Crystal record: BaLuCuS2Te (Cmcm)

BaLuCuS2Te was built from BaLaCuS2Te (Cmcm) by replacing La by Lu.

Method
We optimised the atoms and lattice with plane-wave PBEsol in VASP, keeping the symmetry. We then ran the hybrid HSE06 (VASP) on the result. For comparison we relaxed it with the machine-learned potential PET-OMAD-S.

Computing times, on virtual CPUs of a shared AMD EPYC server
Method | k-points | One run
PBEsol (VASP) | 7×7×3 | not given
r2SCAN (GPAW) | 7×7×3 | 57 min on 8 CPUs
SCAN0 (VASP) | 4×4×1 | not given
HSE06 (VASP) | 4×4×1 | not given
PET-OMAD-S | n/a | under 1 s on 1 CPU
One run is the wall time to compute the 12-atom cell from scratch, at fixed geometry with those k-points, plus any analysis of its bands, orbitals and charges, which differs between methods.

A machine-learned potential finds that this structure, once disturbed, distorts and gains at least 19 meV per atom. Spin-orbit coupling is left out of the properties listed below, though the crystal holds Te. The formation energy's elemental references include the S8 molecule.

Structure
data_BaLuCuS2Te
_symmetry_space_group_name_H-M 'Cmcm'
_symmetry_Int_Tables_number 63
_cell_length_a 4.008
_cell_length_b 14.34
_cell_length_c 10.685
_cell_angle_alpha 90
_cell_angle_beta 90
_cell_angle_gamma 90
loop_
_atom_site_label
_atom_site_fract_x
_atom_site_fract_y
_atom_site_fract_z
S1 0 0.3859 0.0725
Cu1 0 0.477 0.25
Te1 0 0.0922 0.25
Ba1 0 0.2165 0.75
Lu1 0 0 0

Stability
At 0 K, PET-OMAD-S finds it unstable against strain.

Properties
Method | Band gap (eV) | Formation energy (eV/atom) | Volume per atom (Å³) | Harmonic-mean electron mass (m_e)
PBEsol | 0.40 | −1.510 | 25.59 | 0.605
HSE06 | 1.21 | n/a | n/a | n/a
PET-OMAD-S | n/a | −1.437 | 25.62 | n/a

In PBEsol the gap is indirect; the valence edge is mainly Te p and Cu d; the conduction edge is mainly Lu d, Cu d and Ba d. SCAN0 typically makes a semiconductor's gap 0.7 eV too wide. The hybrid SCAN0 in the program VASP disagrees on the band gap, giving 2.01 eV.